Relaxed structures: Ga3Al3As2Sb4

In Ga3Al3As2Sb4, one Al atom in 6 (next to 2 As and 2 Sb) was replaced by Cd or Sn. All runs used one cell of 24 atoms, in which the atoms and the lattice relaxed.

Ga3Al3As2Sb4 (P1), relaxed in PBEsol (VASP):
24
Lattice="-2.4453 -4.2311 6.9346 2.4445 -4.2316 -6.9352 8.5571 2.1169 6.9349" pbc="T T T"
Al 4.106 -4.232 -1.136
Sb 6.589 -4.23 -0.303
Sb 2.434 -4.231 0.884
Sb 2.434 0.001 0.884
Al 6.816 -2.114 1.262
Sb 9.334 -2.115 2.02
Ga 2.954 -6.346 2.368
Ga 2.954 -2.115 2.368
As 5.304 -6.346 3.221
As 5.305 -2.114 3.221
Ga 9.722 -4.231 3.524
Ga 9.723 0 3.524
Sb 1.214 -6.347 4.327
Sb 1.214 -2.116 4.327
Ga 5.795 -4.23 4.537
Ga 5.796 0.001 4.537
As 8.136 -4.23 5.44
As 8.137 0.001 5.44
Al 1.661 -4.231 5.798
Sb 4.144 -4.229 6.631
Al 8.491 -2.115 6.794
Al 4.371 -2.114 8.197
Sb 6.889 -2.115 8.955
Al 6.046 -2.115 13.729

Cd substituting for Al (next to 2 As and 2 Sb) in Ga3Al3As2Sb4 (P1), 1 in 6, relaxed in PBEsol (VASP):
24
Lattice="-2.4461 -4.2377 6.9215 2.443 -4.2572 -6.9346 8.6105 2.1375 6.9502" pbc="T T T"
Al 4.121 -4.252 -1.134
Sb 6.614 -4.242 -0.302
Sb 2.416 -4.248 0.881
Sb 2.505 0.02 0.934
Al 6.841 -2.123 1.285
Sb 9.346 -2.117 2.056
Ga 3.024 -6.359 2.382
Ga 2.976 -2.125 2.364
As 5.363 -6.347 3.245
As 5.295 -2.129 3.219
Ga 9.748 -4.223 3.542
Ga 9.744 -0.018 3.547
Sb 1.204 -6.356 4.314
Sb 1.2 -2.121 4.323
Ga 5.869 -4.21 4.533
Ga 5.833 -0.021 4.531
As 8.166 -4.171 5.415
As 8.145 -0.052 5.414
Al 1.712 -4.243 5.812
Sb 4.205 -4.233 6.622
Al 8.519 -2.112 6.759
Al 4.422 -2.111 8.203
Sb 6.95 -2.105 8.968
Cd 6.123 -2.107 13.717

Sn substituting for Al (next to 2 As and 2 Sb) in Ga3Al3As2Sb4 (P1), 1 in 6, relaxed in PBEsol (VASP):
24
Lattice="-2.4515 -4.2791 6.9762 2.4471 -4.297 -6.9888 8.5989 2.1587 6.9946" pbc="T T T"
Sb 3.687 -2.145 -2.611
Al 4.122 -4.288 -1.149
Sb 6.619 -4.287 -0.305
Sb 2.436 -4.289 0.878
Sb 2.58 0.016 0.967
Al 6.795 -2.141 1.248
Sb 9.283 -2.129 2.164
Ga 2.999 -6.382 2.403
Ga 2.967 -2.183 2.388
As 5.312 -2.151 3.235
As 5.357 -6.415 3.25
Ga 9.785 -4.306 3.553
Ga 9.794 0.043 3.552
Sb 1.231 -2.13 4.369
Ga 5.795 -4.271 4.538
Ga 5.774 -0.008 4.528
As 8.144 -4.173 5.421
As 8.139 -0.104 5.402
Al 1.69 -4.277 5.816
Sb 4.179 -4.267 6.683
Al 8.536 -2.132 6.855
Al 4.387 -2.126 8.247
Sb 6.919 -2.12 9.016
Sn 6.077 -2.137 13.85
